TiRu3Al6 (Amm2)

The starting structure is that of Ru2Al3 (I4/mmm), with 1/4 of the Ru replaced by Ti in one ordered arrangement.

Method
Our DFT code relaxed the cell in r2SCAN, with our DFT code's soft PAW datasets, plane waves to 500 eV, Gaussian smearing of 0.1 eV. That geometry also served for PBE+rVV10L (VASP). A copy was also relaxed with PBEsol (our DFT code) and the machine-learned potential PET-MAD-S 1.6.

Computing times, on virtual CPUs of a shared Intel Xeon (Granite Rapids) server
Method | k-points | One run
r2SCAN (our DFT code) | 8×8×8 | 3.4 min on 2 CPUs
r2SCAN (VASP) | 8×8×8 | not given
PBEsol (our DFT code) | 8×8×8 | 2.3 min on 1 CPU
PBE+rVV10L (VASP) | 8×8×8 | not given
r2SCAN+rVV10 (our DFT code) | 8×8×8 | 3.4 min on 1 CPU
PET-MAD-S 1.6 | n/a | under 1 s on 1 CPU
One run is the wall time to compute the 10-atom cell from scratch, at fixed geometry with those k-points, plus any analysis of its bands, orbitals and charges, which differs between methods.

A machine-learned potential finds that this structure, once disturbed, distorts and gains at least 9 meV per atom. The density of states is a broadened average over interpolated bands, and can be 20% or more from the value at the Fermi level itself. The k-mesh alone can make changes of about 3% in the density of states, so its trend here is hardly resolved.

Structure
The crystal is orthorhombic (Amm2). Its primitive cell in POSCAR format:
TiRu3Al6
1.0
0 -4.3542 0
-7.4314 0 2.1761
-7.4314 0 -2.1761
Al Ti Ru
6 1 3
Direct
0 0.9925 0.9925
0 0.2012 0.2012
0 0.8093 0.8093
0.5 0.4917 0.4917
0.5 0.7011 0.7011
0.5 0.3077 0.3077
0.5 0.0982 0.0982
0 0.3932 0.3932
0 0.6077 0.6077
0.5 0.8973 0.8973

Properties
Formation energy (eV/atom): r2SCAN gives −0.610, PBEsol gives −0.533, PET-MAD-S 1.6 gives −0.596
Volume per atom (Å³): r2SCAN gives 14.08, PBEsol gives 14.00, PET-MAD-S 1.6 gives 14.13
Density of states at E_F (states/eV per atom): r2SCAN gives 0.34, PBEsol gives 0.42, PBE+rVV10L gives 0.42

It has no band gap in r2SCAN, and the states at the Fermi level are mainly Ti d and Ru d.

Stability
At 0 K, PET-MAD-S 1.6 finds it unstable, with imaginary vibration at the zone centre (down to 86i cm⁻¹).